Relaxed structures: KYSn2O6

In KYSn2O6, every Sn atom was replaced by Si, Ti, Hf or Pb. Each began in the structure of KYSn2O6, and the atoms and the lattice relaxed within its symmetry.

KYSn2O6 (I-42m), unstable to distortion according to a learned potential, relaxed in PBEsol (GPAW):
{"group": "I-42m", "cell": {"a": 5.556, "c": 8.222}, "sites": [["K", "2a", 0, 0, 0], ["O", "4c", 0, 0.5, 0], ["O", "8i", 0.1795, 0.1795, 0.2824], ["Sn", "4d", 0, 0.5, 0.25], ["Y", "2b", 0, 0, 0.5]]}

KYTi2O6 (I-42m), held on the lattice of KYSn2O6, relaxed in PBEsol (GPAW):
{"group": "I-42m", "cell": {"a": 5.556, "c": 8.222}, "sites": [["K", "2a", 0, 0, 0], ["O", "4c", 0, 0.5, 0], ["O", "8i", 0.1942, 0.1942, 0.2793], ["Ti", "4d", 0, 0.5, 0.25], ["Y", "2b", 0, 0, 0.5]]}
